Crystal record: Au5In4Bi (P3m1)

The starting structure is that of Au3In2 (P-3m1), with 1/6 of the Au replaced by Bi in one ordered arrangement.

How was it computed?
The geometry is from r2SCAN (our DFT code, 500 eV cutoff) under symmetry constraints. Values from PBEsol (VASP), the machine-learned potential PET-OMAD-S and BEEF-vdW (VASP) follow a separate relaxation.

Computing times, on virtual CPUs of a shared AMD EPYC server
Method | k-points | One run
r2SCAN (our DFT code) | 8×8×2 | 65 s on 1 CPU
r2SCAN (VASP) | 8×8×2 | not given
PBEsol (VASP) | 8×8×2 | not given
BEEF-vdW (VASP) | 8×8×2 | not given
r2SCAN+SOC (our DFT code) | 8×8×2 | 77 s on 2 CPUs
HSE06 (our DFT code) | 8×8×2 | 84 s on 6 CPUs
PET-OMAD-S | n/a | under 1 s on 1 CPU
One run is the wall time to compute the 10-atom cell from scratch, at fixed geometry with those k-points, plus any analysis of its bands, orbitals and charges, which differs between methods.

A machine-learned potential finds that this structure, once disturbed, distorts and gains at least 28 meV per atom. BEEF-vdW is a GGA with nonlocal correlation for dispersion forces, fitted with surface chemistry in mind. The density of states is a broadened average over interpolated bands, and can be 20% or more from the value at the Fermi level itself.

Where are the atoms?
The crystal is trigonal (P3m1). Its primitive cell in POSCAR format:
Au5In4Bi
1.0
4.5244 0 0
-2.2622 3.9183 0
0 0 13.2364
In Au Bi
4 5 1
Direct
0.6667 0.3333 0.1594
0.3333 0.6667 0.3117
0.6667 0.3333 0.7147
0.3333 0.6667 0.8591
0.6667 0.3333 0.3758
0.3333 0.6667 0.0973
0 0 0.0125
0.6667 0.3333 0.9272
0 0 0.4644
0.3333 0.6667 0.578

What is known of its stability?
At 0 K, PET-OMAD-S finds almost no stiffness against one strain.

What does the calculation predict?
Method | Formation energy (eV/atom) | Volume per atom (Å³) | Density of states at E_F (states/eV per atom)
r2SCAN | −0.120 | 23.47 | 0.36
PBEsol | −0.091 | 22.83 | 0.35
PET-OMAD-S | −0.090 | 22.63 | n/a
BEEF-vdW | −0.067 | 25.37 | 0.40

It has no band gap in r2SCAN. It has none in HSE06 either.